LiGaC (F-43m)

LiGaC was built from CuGaC (F-43m; itself made from Be2C by substitution) by replacing Cu by Li.

Method
We optimised the atoms and lattice with plane-wave PBEsol in GPAW, keeping the symmetry. We then ran the hybrid HSE06 (VASP) on the result. For comparison we relaxed it with the machine-learned potential PET-OMAD-S and r2SCAN (VASP).

Computing times, on virtual CPUs of a shared Intel Xeon server
Method | k-points | One run
PBEsol (GPAW) | 13×13×13 | 24 s on 1 CPU
r2SCAN (VASP) | 13×13×13 | not given
HSE06 (VASP) | 7×7×7 | not given
PET-OMAD-S | n/a | under 1 s on 1 CPU
One run is the wall time to compute the 3-atom cell from scratch, at fixed geometry with those k-points, plus any analysis of its bands, orbitals and charges, which differs between methods.

The formation energy's elemental references include diamond-cubic C.

Structure
The crystal is cubic, F-43m (No. 216), with a = 4.989 Å. Its sites are C 4a (0, 0, 0); Li 4d (1/4, 1/4, 3/4); Ga 4c (1/4, 1/4, 1/4).

Properties
Property | Method and value
Band gap (eV) | PBEsol gives 0.91, HSE06 gives 1.67, r2SCAN gives 1.28
Formation energy (eV/atom) | PBEsol gives 0.155, PET-OMAD-S gives 0.105
Volume per atom (Å³) | PBEsol gives 10.35, PET-OMAD-S gives 10.04, r2SCAN gives 10.10
Bulk modulus (GPa) | PBEsol gives 131, PET-OMAD-S gives 127
Harmonic-mean electron mass (m_e) | PBEsol gives 0.289, r2SCAN gives 0.293
Harmonic-mean hole mass (m_e) | PBEsol gives 0.26, r2SCAN gives 0.28
Shear modulus (GPa) | PBEsol gives 122, PET-OMAD-S gives 118
Debye temperature from elasticity (K) | PBEsol gives 762, PET-OMAD-S gives 745

In PBEsol the gap is indirect; the valence edge is mainly C p; the conduction edge is mainly Ga p and C s. In VASP, PBEsol gives a formation energy of 0.106 eV/atom and a volume per atom of 10.00 Å³.

Stability
At 0 K, PBEsol finds no imaginary vibration at the zone centre. In PBEsol it is unstable against its elements.